Relaxed structures: Ag5PdSn2

In Ag5PdSn2, every Ag atom was replaced by In or Au. Each began in the structure of Ag5PdSn2, and the atoms and the lattice relaxed within its symmetry.

Ag5PdSn2 (Pmm2), relaxed in LDA (SIESTA):
{"group": "Pmm2", "cell": {"a": 4.663, "b": 5.797, "c": 5.12}, "sites": [["Ag", "1b", 0, 0.5, 0.3252], ["Ag", "2g", 0, 0.2479, 0.8446], ["Ag", "2h", 0.5, 0.2456, 0.1553], ["Pd", "1c", 0.5, 0, 0.6574], ["Sn", "1a", 0, 0, 0.3552], ["Sn", "1d", 0.5, 0.5, 0.6625]]}

In5PdSn2 (Pmm2), unstable to distortion according to a learned potential, relaxed in LDA (SIESTA):
{"group": "Pmm2", "cell": {"a": 4.944, "b": 8.333, "c": 4.507}, "sites": [["In", "1b", 0, 0.5, 0.2715], ["In", "2g", 0, 0.2372, 0.8025], ["In", "2h", 0.5, 0.2163, 0.2097], ["Pd", "1c", 0.5, 0, 0.6942], ["Sn", "1a", 0, 0, 0.3351], ["Sn", "1d", 0.5, 0.5, 0.6748]]}

Au5PdSn2 (Pmm2), relaxed in PBE (GPAW):
{"group": "Pmm2", "cell": {"a": 4.763, "b": 6.076, "c": 5.278}, "sites": [["Au", "1b", 0, 0.5, 0.3246], ["Au", "2g", 0, 0.2473, 0.8381], ["Au", "2h", 0.5, 0.2416, 0.1594], ["Pd", "1c", 0.5, 0, 0.6557], ["Sn", "1a", 0, 0, 0.357], ["Sn", "1d", 0.5, 0.5, 0.6677]]}

Au5PdSn2 (Pmm2), relaxed in r2SCAN (VASP):
{"group": "Pmm2", "cell": {"a": 4.68, "b": 6.05, "c": 5.218}, "sites": [["Au", "1b", 0, 0.5, 0.3278], ["Au", "2g", 0, 0.2468, 0.8386], ["Au", "2h", 0.5, 0.2414, 0.1591], ["Pd", "1c", 0.5, 0, 0.652], ["Sn", "1a", 0, 0, 0.3536], ["Sn", "1d", 0.5, 0.5, 0.6711]]}

Au5PdSn2 (Pmm2), relaxed in LDA (SIESTA):
{"group": "Pmm2", "cell": {"a": 4.686, "b": 5.886, "c": 5.149}, "sites": [["Au", "1b", 0, 0.5, 0.3218], ["Au", "2g", 0, 0.2471, 0.84], ["Au", "2h", 0.5, 0.2426, 0.1578], ["Pd", "1c", 0.5, 0, 0.662], ["Sn", "1a", 0, 0, 0.3573], ["Sn", "1d", 0.5, 0.5, 0.6634]]}
